Relaxed structures: NiMn

In NiMn, every Ni atom was replaced by Al or Ga. Each began in the structure of NiMn, and the atoms and the lattice relaxed within its symmetry.

NiMn (P4/mmm), spin-polarized, relaxed in r2SCAN+rVV10:
{"group": "P4/mmm", "cell": {"a": 2.6, "c": 3.49}, "sites": [["Mn", "1a", 0, 0, 0], ["Ni", "1d", 0.5, 0.5, 0.5]]}

GaMn (P4/mmm), held on the lattice of NiMn, spin-polarized, relaxed in PBEsol:
{"group": "P4/mmm", "cell": {"a": 2.476, "c": 3.572}, "sites": [["Ga", "1d", 0.5, 0.5, 0.5], ["Mn", "1a", 0, 0, 0]]}

GaMn (P4/mmm), held on the lattice of NiMn, spin-polarized, relaxed in r2SCAN+rVV10:
{"group": "P4/mmm", "cell": {"a": 2.6, "c": 3.49}, "sites": [["Ga", "1d", 0.5, 0.5, 0.5], ["Mn", "1a", 0, 0, 0]]}
